Relaxed structures from a DFT study of Cr on Ga's site in GaP (F-43m)

They can include metastable forms and reference structures, such as a clean host or a free molecule. Learned potentials proposed many of the starting structures, and made any amorphous part.

A periodic cell (CrGa26P27, charge +3), relaxed in r2SCAN:
54
Lattice="-8.178 0 8.178 0 8.178 8.178 -8.178 8.178 0" pbc="T T T"
Ga -5.426 5.441 0.048
Ga -2.754 2.773 0.064
Ga -2.75 0.043 2.749
Ga -5.442 2.744 2.735
Ga -8.137 5.441 2.744
Ga -2.74 5.456 2.741
Ga -5.435 8.15 2.744
Ga -0.057 2.767 2.755
P -4.087 4.083 4.092
P -6.821 6.816 4.104
P -9.532 9.521 4.102
Ga -5.426 0.043 5.426
Ga -2.733 2.735 5.443
Ga -8.117 2.776 5.418
Ga -0.044 5.437 5.427
Ga -5.443 5.455 5.436
Ga -2.751 8.144 5.426
Ga -10.895 5.465 5.462
Ga -8.176 8.182 5.471
Ga -5.466 10.905 5.466
P -6.823 4.114 6.824
P -9.542 6.814 6.816
P -4.109 6.817 6.818
P -12.254 9.522 6.822
P -6.816 9.536 6.817
P -9.534 12.243 6.819
Ga -5.423 2.768 8.118
Ga -2.754 5.434 8.125
Ga -8.177 5.485 8.18
Ga -10.885 8.183 8.181
Ga -5.471 8.183 8.176
Ga -8.176 10.892 8.178
Cr -8.169 16.315 8.189
P -15.084 9.481 9.441
P -9.529 4.116 9.536
P -12.249 6.817 9.541
P -6.812 6.816 9.544
P -9.538 9.537 9.54
P -4.102 9.524 9.536
P -6.817 12.244 9.538
P -9.507 15.035 9.486
P -12.27 12.261 9.556
Ga -5.461 5.463 10.894
Ga -8.178 8.185 10.885
Ga -10.894 10.903 10.889
P -9.533 6.818 12.251
P -6.819 9.525 12.256
P -12.267 9.574 12.269
P -14.976 12.26 12.264
P -9.562 12.26 12.269
P -12.266 14.974 12.267
P -12.261 12.258 14.978
P -15.035 15.04 15.043
P -9.427 9.455 15.113

A periodic cell (CrGa26P27, charge +3, atomic moments summing to 1.9 μB), relaxed in r2SCAN:
54
Lattice="-8.178 0 8.178 0 8.178 8.178 -8.178 8.178 0" pbc="T T T"
Ga -2.722 2.744 0.027
Ga -5.436 5.448 0.022
Ga -2.743 0.025 2.741
Ga -5.445 2.745 2.732
Ga -0.025 2.743 2.726
Ga -8.161 5.449 2.738
P -4.088 4.09 4.091
P -6.821 6.808 4.089
P -9.547 9.537 4.091
Ga -5.435 0.025 5.437
Ga -2.731 2.741 5.447
Ga -0.021 5.447 5.438
Ga -5.451 5.477 5.446
Ga -8.153 2.743 5.454
Ga -10.9 5.461 5.455
Ga -8.187 8.203 5.45
P -6.81 4.098 6.81
P -9.542 6.797 6.814
P -4.094 6.81 6.817
P -12.263 9.537 6.81
P -6.819 9.521 6.818
P -9.541 12.25 6.812
Ga -5.452 2.745 8.15
Ga -2.745 5.445 8.15
Ga -8.177 5.473 8.178
Ga -10.903 8.203 8.169
Ga -5.454 8.204 8.187
Ga -8.178 10.923 8.177
Cr -8.172 16.302 8.187
P -9.543 4.098 9.548
P -12.262 6.807 9.539
P -6.814 6.798 9.543
P -15.024 9.525 9.505
P -9.537 9.521 9.539
P -4.093 9.537 9.547
P -12.267 12.248 9.545
P -6.814 12.248 9.544
P -9.546 14.997 9.534
Ga -10.905 5.476 10.909
Ga -5.456 5.46 10.901
Ga -13.629 8.189 10.903
Ga -8.168 8.204 10.905
Ga -10.901 10.915 10.902
P -9.535 6.81 12.266
P -12.265 9.532 12.27
P -6.807 9.537 12.265
P -14.988 12.248 12.265
P -9.545 12.245 12.27
P -12.266 14.974 12.268
Ga -10.899 8.19 13.635
Ga -13.633 10.916 13.632
P -9.499 9.517 15.037
P -12.264 12.245 14.991
P -14.994 14.999 14.996

A periodic cell (CrGa26P27, charge +1, atomic moments summing to 1.9 μB), relaxed in r2SCAN:
54
Lattice="-8.178 0 8.178 0 8.178 8.178 -8.178 8.178 0" pbc="T T T"
Ga -2.724 2.734 0.03
Ga -5.432 5.443 0.027
Ga -2.748 0.042 2.747
Ga -5.449 2.739 2.73
Ga -0.028 2.738 2.727
Ga -8.155 5.444 2.744
Ga -2.729 5.456 2.73
Ga -5.447 8.169 2.729
P -4.09 4.096 4.09
P -6.816 6.822 4.097
P -9.539 9.544 4.099
Ga -5.43 0.041 5.429
Ga -2.73 2.739 5.447
Ga -0.025 5.445 5.433
Ga -5.45 5.458 5.447
Ga -8.152 2.734 5.452
Ga -10.893 5.455 5.463
Ga -8.178 8.183 5.459
Ga -2.726 8.17 5.451
Ga -5.455 10.9 5.457
P -6.816 4.1 6.815
P -9.539 6.821 6.818
P -4.1 6.823 6.814
P -12.258 9.545 6.815
P -6.816 9.542 6.817
P -9.538 12.261 6.817
Ga -5.451 2.739 8.148
Ga -2.748 5.444 8.147
Ga -8.177 5.465 8.177
Ga -10.898 8.185 8.177
Ga -5.46 8.183 8.179
Ga -8.177 10.902 8.177
Cr -8.172 16.286 8.186
P -9.537 4.103 9.54
P -12.255 6.82 9.541
P -6.817 6.82 9.541
P -15.035 9.516 9.496
P -9.538 9.543 9.539
P -4.099 9.544 9.541
P -6.816 12.262 9.54
P -9.553 15.001 9.546
P -12.27 12.259 9.55
Ga -5.462 5.457 10.894
Ga -8.178 8.184 10.898
Ga -10.9 10.898 10.902
P -9.539 6.82 12.258
P -12.267 9.55 12.27
P -6.814 9.545 12.258
P -14.984 12.259 12.264
P -9.548 12.258 12.271
P -12.265 14.973 12.268
P -9.49 9.507 15.047
P -12.26 12.258 14.987
P -14.984 15.003 14.987

A periodic cell (CrGa26P27, charge -1, atomic moments summing to 3.1 μB), relaxed in r2SCAN:
54
Lattice="-8.178 0 8.178 0 8.178 8.178 -8.178 8.178 0" pbc="T T T"
Cr -8.17 8.174 0.009
P -4.088 4.087 4.089
P -6.813 6.815 4.082
P -9.535 9.544 4.079
Ga -2.731 2.717 5.449
Ga -8.176 8.18 5.444
Ga -5.452 5.462 5.452
Ga -8.171 13.625 5.452
P -6.814 4.096 6.815
P -9.542 6.82 6.814
P -4.078 6.816 6.812
P -12.28 9.543 6.822
P -6.811 9.54 6.814
P -9.546 12.256 6.809
Ga -5.464 2.737 8.202
Ga -8.178 5.458 8.178
Ga -10.914 8.179 8.18
Ga -5.442 8.179 8.175
Ga -8.179 10.905 8.178
Ga -10.901 13.626 8.184
Ga -5.455 13.625 8.169
P -9.541 4.096 9.542
P -12.279 6.817 9.544
P -6.812 6.82 9.543
P -9.544 9.539 9.544
P -4.076 9.543 9.535
P -12.267 12.269 9.545
P -6.81 12.255 9.546
P -9.518 14.951 9.521
P -14.985 9.564 9.556
Ga -8.156 2.74 10.896
Ga -10.906 5.462 10.901
Ga -13.644 8.215 10.895
Ga -8.18 8.179 10.912
Ga -10.91 10.907 10.913
Ga -5.449 10.896 10.906
Ga -13.627 13.631 10.907
Ga -8.186 13.623 10.904
Ga -10.874 16.345 10.874
P -9.543 6.814 12.274
P -12.264 9.537 12.269
P -6.82 9.543 12.277
P -14.989 12.27 12.267
P -9.542 12.268 12.271
P -12.266 15.004 12.268
Ga -10.888 8.214 13.641
Ga -13.622 10.907 13.623
Ga -8.201 10.913 13.641
Ga -10.906 13.63 13.628
Ga -13.661 16.345 13.658
P -9.541 9.554 14.985
P -12.262 12.267 14.992
P -15.018 14.951 15.013
Ga -10.888 10.91 16.329

A periodic cell (CrGa26P27, charge -3), relaxed in r2SCAN:
54
Lattice="-8.178 0 8.178 0 8.178 8.178 -8.178 8.178 0" pbc="T T T"
P -4.09 4.068 4.09
P -6.813 6.793 4.077
P -9.548 9.526 4.076
Ga -8.18 8.164 5.431
Ga -2.736 8.161 5.437
Ga -5.464 5.434 5.463
Ga -10.901 10.883 5.459
P -6.821 4.045 6.811
P -9.55 6.796 6.808
P -4.084 6.79 6.816
P -12.285 9.525 6.809
P -6.816 9.529 6.808
P -9.547 12.263 6.81
Cr -8.249 0.163 8.11
Ga -8.189 5.416 8.168
Ga -10.928 8.164 8.177
Ga -5.442 8.169 8.171
Ga -13.667 10.833 8.236
Ga -8.18 10.912 8.177
Ga -10.838 13.676 8.238
P -9.355 15.123 9.371
P -9.547 4.044 9.536
P -12.282 6.793 9.544
P -6.824 6.798 9.531
P -15.053 9.374 9.488
P -9.55 9.529 9.54
P -4.08 9.526 9.541
P -12.274 12.259 9.527
P -6.813 12.268 9.546
Ga -8.234 13.683 10.836
Ga -10.834 16.272 10.831
Ga -10.896 5.434 10.892
Ga -13.646 8.196 10.892
Ga -8.185 8.17 10.913
Ga -16.301 10.834 10.872
Ga -10.924 10.905 10.913
Ga -5.46 10.883 10.894
Ga -13.624 13.609 10.91
P -9.554 12.283 12.243
P -9.54 6.789 12.27
P -12.275 9.524 12.259
P -6.815 9.527 12.272
P -15.005 12.258 12.262
P -12.282 15.019 12.255
Ga -13.62 10.904 13.612
Ga -8.226 10.884 13.606
Ga -10.934 13.619 13.601
Ga -16.297 13.674 13.694
Ga -13.709 16.272 13.7
P -9.594 9.509 14.93
P -12.291 12.283 14.985
P -15.17 15.124 15.178
Ga -10.923 10.881 16.304
Ga -13.703 13.683 16.302

A periodic cell (CrGa26P27, charge -3, atomic moments summing to 1.8 μB), relaxed in r2SCAN:
54
Lattice="-8.178 0 8.178 0 8.178 8.178 -8.178 8.178 0" pbc="T T T"
P -4.087 4.079 4.092
P -6.818 6.8 4.071
P -9.535 9.541 4.07
Ga -8.175 8.176 5.431
Ga -5.454 5.459 5.459
Ga -10.912 10.875 5.453
Ga -8.141 13.632 5.506
P -6.808 4.09 6.822
P -9.549 6.817 6.81
P -4.065 6.801 6.821
P -12.297 9.538 6.824
P -6.805 9.534 6.81
P -9.552 12.241 6.809
Ga -5.514 13.641 8.134
Cr -8.182 0.085 8.165
Ga -8.177 5.455 8.178
Ga -10.929 8.177 8.181
Ga -5.425 8.178 8.177
Ga -13.648 10.896 8.241
Ga -8.178 10.904 8.178
Ga -10.835 13.648 8.228
P -9.374 15.045 9.4
P -9.536 4.09 9.543
P -12.29 6.802 9.538
P -6.806 6.819 9.548
P -15.027 9.508 9.524
P -9.549 9.535 9.549
P -4.056 9.538 9.537
P -6.806 12.24 9.55
P -12.259 12.29 9.545
Ga -10.812 16.28 10.825
Ga -10.902 5.458 10.898
Ga -13.662 8.21 10.879
Ga -8.179 8.178 10.926
Ga -16.306 10.899 10.892
Ga -10.921 10.915 10.92
Ga -5.442 10.875 10.906
Ga -13.603 13.641 10.928
Ga -8.221 13.634 10.852
P -9.537 6.8 12.285
P -12.27 9.527 12.263
P -6.817 9.542 12.29
P -14.983 12.287 12.27
P -9.551 12.282 12.267
P -12.265 15.059 12.265
Ga -10.882 8.208 13.649
Ga -13.614 10.914 13.614
Ga -8.218 10.908 13.648
Ga -10.931 13.64 13.604
Ga -13.713 16.279 13.711
P -9.528 9.525 14.997
P -12.273 12.288 14.987
P -15.145 15.032 15.133
Ga -10.884 10.906 16.306

A periodic cell (CrGa26P27, charge -3, atomic moments summing to 3.3 μB), relaxed in r2SCAN:
54
Lattice="-8.178 0 8.178 0 8.178 8.178 -8.178 8.178 0" pbc="T T T"
P -4.089 4.095 4.089
P -6.817 6.815 4.069
P -9.538 9.544 4.078
Ga -8.172 8.175 5.439
Ga -5.456 5.464 5.454
Ga -10.905 10.893 5.451
P -6.812 4.088 6.811
P -9.54 6.821 6.815
P -4.069 6.813 6.818
P -12.279 9.545 6.818
P -6.808 9.547 6.811
P -9.543 12.267 6.813
Cr -8.172 0.025 8.184
Ga -8.178 5.443 8.178
Ga -10.918 8.175 8.183
Ga -5.438 8.173 8.173
Ga -13.643 10.895 8.217
Ga -8.178 10.905 8.178
Ga -10.872 13.634 8.22
P -9.543 4.087 9.545
P -12.287 6.816 9.539
P -6.814 6.821 9.543
P -9.546 9.547 9.547
P -4.076 9.544 9.539
P -14.989 9.562 9.546
P -12.267 12.278 9.541
P -6.813 12.268 9.543
P -9.522 14.999 9.523
Ga -10.902 5.464 10.899
Ga -13.65 8.225 10.884
Ga -8.184 8.174 10.917
Ga -16.317 10.893 10.893
Ga -10.917 10.912 10.919
Ga -5.452 10.893 10.902
Ga -13.626 13.617 10.908
Ga -8.22 13.635 10.873
Ga -10.884 16.303 10.884
P -9.538 6.812 12.286
P -12.263 9.539 12.271
P -6.817 9.544 12.278
P -14.993 12.278 12.268
P -9.538 12.275 12.27
P -12.267 14.989 12.267
Ga -13.615 10.912 13.616
Ga -8.22 10.889 13.644
Ga -10.907 13.615 13.626
Ga -13.65 16.304 13.649
Ga -10.881 8.221 13.653
Ga -16.315 13.634 13.661
P -9.539 9.553 14.994
P -12.264 12.276 14.994
P -15.011 14.998 15.011
Ga -10.888 10.891 16.314
Ga -13.66 13.635 16.313

A periodic cell (CrGa26P27, charge -2, atomic moments summing to 3.6 μB), relaxed in r2SCAN:
54
Lattice="-8.178 0 8.178 0 8.178 8.178 -8.178 8.178 0" pbc="T T T"
P -4.089 4.094 4.089
P -6.818 6.818 4.077
P -9.544 9.545 4.08
Ga -8.18 8.181 5.441
Ga -5.457 5.467 5.455
Ga -10.898 10.909 5.457
P -6.811 4.082 6.812
P -9.541 6.812 6.815
P -4.077 6.817 6.819
P -12.275 9.545 6.811
P -6.812 9.543 6.814
P -9.54 12.283 6.816
Ga -8.177 5.442 8.178
Ga -10.914 8.181 8.176
Ga -5.442 8.181 8.18
Ga -13.649 10.888 8.216
Ga -8.178 10.918 8.178
Ga -10.89 13.647 8.219
Cr -8.173 16.323 8.186
P -9.543 4.082 9.545
P -12.278 6.818 9.538
P -6.812 6.811 9.544
P -14.996 9.543 9.537
P -9.542 9.544 9.544
P -4.08 9.544 9.545
P -12.274 12.262 9.536
P -6.816 12.284 9.54
P -9.559 14.987 9.558
Ga -10.9 5.467 10.898
Ga -13.65 8.227 10.884
Ga -8.176 8.181 10.914
Ga -16.317 10.887 10.884
Ga -10.915 10.915 10.917
Ga -5.459 10.909 10.897
Ga -13.624 13.619 10.91
Ga -8.22 13.649 10.889
Ga -10.896 16.324 10.896
P -9.537 6.816 12.279
P -12.264 9.536 12.269
P -6.81 9.544 12.277
P -14.997 12.262 12.26
P -9.534 12.262 12.276
P -12.266 14.99 12.268
Ga -13.618 10.914 13.619
Ga -16.314 13.648 13.644
Ga -10.908 13.618 13.625
Ga -13.639 16.324 13.639
Ga -10.881 8.226 13.652
Ga -8.218 10.885 13.651
P -9.53 9.535 15.003
P -12.258 12.261 14.999
P -14.977 14.988 14.977
Ga -10.882 10.885 16.316
Ga -13.644 13.649 16.313

A periodic cell (CrGa26P27, atomic moments summing to 2.5 μB), relaxed in r2SCAN:
54
Lattice="-8.178 0 8.178 0 8.178 8.178 -8.178 8.178 0" pbc="T T T"
Ga -2.724 0.02 2.724
Ga -5.452 2.732 2.726
Ga -2.719 5.439 2.72
Ga -8.174 5.463 2.73
Ga -8.17 10.894 2.727
Ga -5.414 8.168 2.764
P -4.088 4.087 4.091
P -6.809 6.812 4.102
P -9.536 9.54 4.098
Ga -2.759 8.173 5.418
Ga -5.454 0.021 5.454
Ga -2.724 2.732 5.453
Ga -5.459 5.44 5.459
Ga -10.902 5.454 5.454
Ga -8.174 8.178 5.458
P -6.821 4.07 6.821
P -9.538 6.812 6.819
P -4.099 6.812 6.809
P -12.258 9.541 6.82
P -6.815 9.546 6.818
P -9.54 12.271 6.815
Cr -8.181 0.061 8.177
Ga -8.178 5.447 8.177
Ga -13.628 5.464 8.185
Ga -2.724 5.468 8.171
Ga -10.899 8.179 8.182
Ga -5.456 8.178 8.175
Ga -13.631 10.892 8.185
Ga -8.177 10.913 8.179
P -9.534 4.071 9.535
P -12.253 6.811 9.548
P -6.817 6.813 9.539
P -9.538 9.547 9.541
P -4.095 9.542 9.537
P -12.264 12.269 9.545
P -6.813 12.271 9.544
P -9.515 15.017 9.526
P -14.953 9.484 9.583
Ga -5.454 5.456 10.902
Ga -8.181 8.179 10.9
Ga -10.903 10.907 10.905
P -9.546 6.811 12.257
P -6.818 9.542 12.26
P -12.266 9.555 12.268
P -14.988 12.27 12.27
P -9.545 12.271 12.263
P -12.266 14.993 12.268
Ga -8.182 5.468 13.631
Ga -13.629 10.907 13.632
Ga -8.191 10.898 13.623
P -9.584 9.505 14.946
P -12.27 12.272 14.99
P -15.008 15.018 15.02
Ga -10.907 10.897 16.343

A periodic cell (CrGa63P64, charge +1, atomic moments summing to 1.9 μB), relaxed in r2SCAN:
128
Lattice="-10.904 0 10.904 0 10.904 10.904 -10.904 10.904 0" pbc="T T T"
Ga -2.727 2.728 0.019
Ga -5.452 5.45 0.012
Ga -8.17 8.171 0.021
Ga -2.737 0.026 2.736
Ga -5.457 2.731 2.73
Ga -0.02 2.73 2.727
Ga -8.175 5.45 2.73
Ga -2.731 5.456 2.73
Ga -10.885 8.171 2.734
Ga -5.45 8.174 2.73
Ga -8.177 10.891 2.727
P -4.089 4.088 4.089
P -6.815 6.814 4.09
P -9.542 9.543 4.094
P -12.264 12.265 4.097
Ga -8.174 2.731 5.447
Ga -2.731 8.174 5.449
Ga -5.452 0.011 5.452
Ga -2.731 2.73 5.456
Ga -10.893 5.45 5.452
Ga -5.453 5.452 5.452
Ga -0.012 5.451 5.452
Ga -13.627 8.178 5.457
Ga -8.175 8.175 5.455
Ga -10.903 10.903 5.465
Ga -5.452 10.893 5.452
Ga -8.179 13.626 5.452
P -6.816 4.088 6.816
P -9.542 6.816 6.817
P -4.09 6.814 6.815
P -12.269 9.538 6.818
P -6.819 9.539 6.818
P -14.991 12.264 6.817
P -9.538 12.268 6.817
P -12.268 14.989 6.818
Ga -8.169 0.025 8.168
Ga -10.887 2.727 8.178
Ga -5.448 2.731 8.173
Ga -2.731 5.449 8.174
Ga -13.628 5.451 8.18
Ga -8.175 5.457 8.174
Ga -16.351 8.178 8.181
Ga -10.903 8.179 8.181
Ga -5.456 8.174 8.174
Ga -0.021 8.171 8.169
Ga -13.628 10.903 8.181
Ga -8.181 10.902 8.18
Ga -2.726 10.89 8.178
Ga -10.905 13.627 8.18
Ga -5.452 13.626 8.179
Ga -8.179 16.351 8.179
P -9.543 4.094 9.541
P -12.269 6.814 9.539
P -6.818 6.816 9.542
P -14.991 9.538 9.54
P -9.542 9.54 9.542
P -4.096 9.543 9.54
P -17.71 12.265 9.543
P -12.267 12.266 9.541
P -6.817 12.268 9.538
P -14.99 14.989 9.541
P -9.538 14.989 9.538
P -12.265 17.71 9.543
Ga -8.176 2.73 10.883
Ga -10.904 5.464 10.904
Ga -5.452 5.451 10.892
Ga -13.627 8.179 10.905
Ga -8.181 8.179 10.903
Ga -2.736 8.171 10.881
Ga -16.344 10.903 10.905
Ga -10.905 10.904 10.904
Ga -5.465 10.903 10.903
Ga -13.629 13.627 10.903
Ga -8.18 13.627 10.905
Ga -10.904 16.342 10.904
Cr -10.902 21.779 10.908
P -20.478 12.24 12.233
P -12.266 4.095 12.266
P -14.99 6.817 12.267
P -9.54 6.815 12.269
P -17.713 9.543 12.267
P -12.267 9.54 12.267
P -6.817 9.538 12.268
P -14.991 12.268 12.27
P -9.542 12.266 12.267
P -4.098 12.265 12.264
P -17.723 14.987 12.269
P -12.27 14.989 12.27
P -6.819 14.989 12.268
P -14.991 17.718 12.27
P -9.544 17.71 12.265
P -12.257 20.462 12.253
Ga -8.181 5.453 13.628
Ga -10.905 8.18 13.627
Ga -5.458 8.178 13.627
Ga -13.628 10.902 13.628
Ga -8.181 10.903 13.627
Ga -16.356 13.626 13.63
Ga -10.904 13.627 13.628
Ga -13.629 16.35 13.63
P -12.266 6.816 14.99
P -14.99 9.539 14.99
P -9.54 9.538 14.992
P -17.724 12.265 14.988
P -12.27 12.269 14.992
P -6.817 12.264 14.991
P -20.444 14.987 14.989
P -14.995 14.99 14.996
P -9.541 14.989 14.99
P -17.719 17.715 14.994
P -12.27 17.718 14.991
P -14.991 20.438 14.991
Ga -10.906 10.904 16.344
Ga -8.181 8.178 16.351
Ga -13.63 13.626 16.357
Ga -16.357 16.355 16.356
P -12.267 9.543 17.713
P -14.988 12.264 17.725
P -9.544 12.266 17.711
P -17.717 14.99 17.717
P -12.268 14.986 17.724
P -20.443 17.718 17.721
P -14.993 17.715 17.719
P -17.721 20.439 17.721
P -14.989 14.986 20.444
P -17.721 17.718 20.443
P -12.231 12.233 20.483
P -20.458 20.463 20.458

A periodic cell (CrGa63P64, charge -1, atomic moments summing to 3.1 μB), relaxed in r2SCAN:
128
Lattice="-10.904 0 10.904 0 10.904 10.904 -10.904 10.904 0" pbc="T T T"
P -4.088 4.089 4.088
P -6.815 6.817 4.089
P -9.539 9.541 4.081
P -12.259 12.272 4.077
Ga -8.183 8.186 5.449
Ga -10.901 10.905 5.44
Ga -13.626 13.623 5.445
Ga -5.452 5.454 5.452
P -6.816 4.089 6.817
P -9.543 6.813 6.812
P -4.089 6.817 6.815
P -12.266 9.544 6.812
P -6.81 9.542 6.811
P -14.997 12.265 6.813
P -9.541 12.266 6.814
P -12.266 14.992 6.808
Ga -8.183 5.453 8.183
Ga -10.905 8.178 8.175
Ga -5.448 8.186 8.184
Ga -13.632 10.903 8.176
Ga -8.175 10.904 8.175
Ga -16.366 13.622 8.184
Ga -10.902 13.633 8.175
Ga -13.631 16.351 8.177
Ga -10.896 19.078 8.182
P -9.541 4.09 9.54
P -12.266 6.817 9.542
P -6.811 6.814 9.543
P -14.996 9.544 9.543
P -9.541 9.541 9.541
P -4.077 9.542 9.538
P -12.268 12.268 9.54
P -6.812 12.266 9.541
P -15.001 14.991 9.542
P -9.541 14.994 9.541
P -12.274 17.71 9.534
P -17.736 12.27 9.55
Cr -10.905 0.038 10.907
Ga -10.904 5.447 10.904
Ga -13.633 8.178 10.903
Ga -8.175 8.179 10.905
Ga -16.37 10.904 10.907
Ga -10.904 10.906 10.904
Ga -5.438 10.904 10.901
Ga -19.094 13.638 10.932
Ga -13.633 13.632 10.906
Ga -8.175 13.632 10.902
Ga -16.355 16.358 10.915
Ga -10.904 16.364 10.904
Ga -13.62 19.081 10.913
Ga -8.188 19.081 10.894
P -12.232 20.407 12.239
P -12.267 4.089 12.268
P -14.997 6.814 12.266
P -9.541 6.817 12.267
P -17.731 9.543 12.269
P -12.267 9.541 12.268
P -6.811 9.544 12.265
P -20.422 12.297 12.3
P -14.995 12.266 12.267
P -9.54 12.268 12.268
P -4.073 12.27 12.258
P -17.711 15.003 12.269
P -12.267 14.994 12.267
P -6.807 14.991 12.267
P -14.995 17.716 12.266
P -9.535 17.71 12.274
Ga -13.625 5.453 13.625
Ga -16.361 8.186 13.623
Ga -10.903 8.178 13.633
Ga -19.09 10.934 13.626
Ga -13.633 10.904 13.633
Ga -8.176 10.903 13.632
Ga -21.781 13.642 13.626
Ga -16.36 13.631 13.634
Ga -10.906 13.632 13.633
Ga -5.442 13.622 13.624
Ga -19.08 16.357 13.632
Ga -13.632 16.36 13.633
Ga -8.177 16.351 13.63
Ga -16.352 19.081 13.629
Ga -10.912 19.078 13.626
Ga -13.589 21.792 13.591
P -12.265 6.813 14.997
P -14.999 9.542 14.997
P -9.542 9.544 14.996
P -17.711 12.267 15.001
P -12.267 12.266 14.995
P -6.811 12.265 14.995
P -20.442 15.005 15.003
P -14.992 14.993 14.993
P -9.541 14.992 15
P -17.718 17.723 14.994
P -12.265 17.715 14.998
P -14.98 20.45 14.981
Ga -13.625 8.185 16.359
Ga -16.356 10.921 16.356
Ga -10.907 10.904 16.369
Ga -19.078 13.631 16.352
Ga -13.633 13.631 16.361
Ga -8.182 13.623 16.363
Ga -21.797 16.358 16.357
Ga -16.356 16.357 16.357
Ga -10.915 16.358 16.355
Ga -19.083 19.081 16.359
Ga -13.629 19.08 16.353
Ga -16.356 21.799 16.356
P -12.27 9.541 17.728
P -15 12.266 17.712
P -9.549 12.272 17.731
P -17.719 14.993 17.72
P -12.269 15.004 17.71
P -20.446 17.715 17.715
P -14.993 17.723 17.719
P -17.731 20.45 17.732
Ga -13.622 10.934 19.087
Ga -16.351 13.631 19.079
Ga -10.931 13.64 19.087
Ga -19.08 16.36 19.08
Ga -13.631 16.355 19.081
Ga -16.36 19.08 19.084
Ga -19.124 21.791 19.121
P -12.29 12.296 20.414
P -15 15.002 20.444
P -17.716 17.716 20.447
P -20.482 20.408 20.474
Ga -13.618 13.637 21.779
Ga -16.357 16.358 21.797

A periodic cell (CrGa63P64, charge -2, atomic moments summing to 3.6 μB), relaxed in r2SCAN:
128
Lattice="-10.904 0 10.904 0 10.904 10.904 -10.904 10.904 0" pbc="T T T"
P -4.089 4.089 4.088
P -6.817 6.818 4.087
P -9.545 9.543 4.075
P -12.267 12.265 4.078
Ga -8.188 8.188 5.443
Ga -10.905 10.903 5.44
Ga -13.622 13.624 5.444
Ga -5.452 5.455 5.451
P -6.815 4.089 6.815
P -9.541 6.815 6.815
P -4.088 6.818 6.816
P -12.268 9.539 6.814
P -6.816 9.54 6.815
P -14.991 12.269 6.816
P -9.541 12.266 6.812
P -12.268 14.992 6.817
Ga -8.186 5.445 8.185
Ga -10.906 8.176 8.177
Ga -5.445 8.188 8.186
Ga -13.631 10.901 8.177
Ga -8.177 10.907 8.177
Ga -16.364 13.624 8.185
Ga -10.901 13.63 8.176
Ga -13.622 16.366 8.186
P -9.542 4.078 9.542
P -12.267 6.811 9.541
P -6.816 6.815 9.54
P -14.994 9.539 9.54
P -9.541 9.541 9.541
P -4.077 9.542 9.544
P -17.729 12.265 9.541
P -12.267 12.267 9.54
P -6.812 12.266 9.541
P -14.991 14.992 9.539
P -9.541 14.994 9.54
P -12.265 17.731 9.543
Ga -10.904 5.44 10.904
Ga -13.63 8.177 10.902
Ga -8.177 8.177 10.906
Ga -16.367 10.903 10.903
Ga -10.904 10.905 10.904
Ga -5.441 10.903 10.905
Ga -19.099 13.613 10.94
Ga -13.631 13.631 10.907
Ga -8.177 13.63 10.9
Ga -16.355 16.355 10.91
Ga -10.904 16.368 10.903
Ga -13.614 19.098 10.941
Cr -10.908 21.803 10.908
P -12.266 4.077 12.266
P -14.993 6.815 12.267
P -9.54 6.812 12.268
P -17.732 9.542 12.263
P -12.267 9.541 12.267
P -6.814 9.539 12.268
P -20.437 12.277 12.274
P -14.996 12.266 12.267
P -9.541 12.267 12.267
P -4.079 12.265 12.266
P -17.712 15 12.262
P -12.267 14.994 12.267
P -6.817 14.992 12.268
P -15.003 17.709 12.265
P -9.543 17.732 12.263
P -12.283 20.434 12.282
Ga -13.622 5.445 13.621
Ga -16.364 8.188 13.62
Ga -10.902 8.177 13.63
Ga -19.103 10.942 13.609
Ga -13.631 10.907 13.631
Ga -8.177 10.901 13.631
Ga -21.772 13.612 13.613
Ga -16.363 13.632 13.634
Ga -10.907 13.631 13.631
Ga -5.445 13.624 13.622
Ga -19.079 16.349 13.633
Ga -13.634 16.361 13.634
Ga -8.187 16.366 13.621
Ga -16.352 19.077 13.633
Ga -10.942 19.099 13.611
Ga -13.618 21.772 13.617
P -12.268 6.815 14.993
P -14.993 9.54 14.992
P -9.54 9.539 14.994
P -17.713 12.261 14.999
P -12.267 12.266 14.996
P -6.816 12.269 14.991
P -20.449 15 14.999
P -14.992 14.99 14.993
P -9.54 14.992 14.991
P -17.72 17.717 14.992
P -12.264 17.71 15.002
P -15.004 20.446 15.003
Ga -19.078 13.632 16.348
Ga -13.621 8.188 16.363
Ga -16.356 10.913 16.356
Ga -10.903 10.903 16.367
Ga -13.633 13.632 16.363
Ga -8.186 13.624 16.363
Ga -21.802 16.355 16.357
Ga -16.356 16.354 16.356
Ga -10.911 16.355 16.355
Ga -19.079 19.077 16.36
Ga -13.633 19.077 16.351
Ga -16.356 21.805 16.356
P -12.264 9.541 17.731
P -14.999 12.261 17.713
P -9.541 12.265 17.729
P -17.719 14.99 17.719
P -12.262 14.999 17.713
P -20.447 17.71 17.71
P -14.992 17.717 17.72
P -17.709 20.446 17.709
Ga -13.609 10.941 19.102
Ga -16.348 13.632 19.078
Ga -10.941 13.611 19.099
Ga -13.633 16.349 19.079
Ga -19.078 16.361 19.078
Ga -21.77 19.099 19.099
Ga -16.36 19.077 19.079
Ga -19.095 21.772 19.095
P -12.273 12.275 20.437
P -14.999 14.999 20.45
P -17.71 17.71 20.447
P -20.433 20.438 20.431
Ga -13.612 13.611 21.77
Ga -16.357 16.355 21.801
Ga -19.101 19.1 21.768
